Relaxed structures: SnGe

In SnGe, every Sn atom was replaced by Si, Ga or In. Each began in the structure of SnGe, and the atoms and the lattice relaxed within its symmetry.

GaGe (F-43m), unstable to distortion according to a learned potential, relaxed in PBEsol:
{"group": "F-43m", "cell": {"a": 5.696}, "sites": [["Ga", "4a", 0, 0, 0], ["Ge", "4d", 0.25, 0.25, 0.75]]}

InGe (F-43m), unstable to distortion according to a learned potential, relaxed in PBEsol:
{"group": "F-43m", "cell": {"a": 6.117}, "sites": [["Ge", "4d", 0.25, 0.25, 0.75], ["In", "4a", 0, 0, 0]]}

GaGe (F-43m), held on the lattice of SnGe, relaxed in PBEsol:
{"group": "F-43m", "cell": {"a": 6.116}, "sites": [["Ga", "4a", 0, 0, 0], ["Ge", "4d", 0.25, 0.25, 0.75]]}
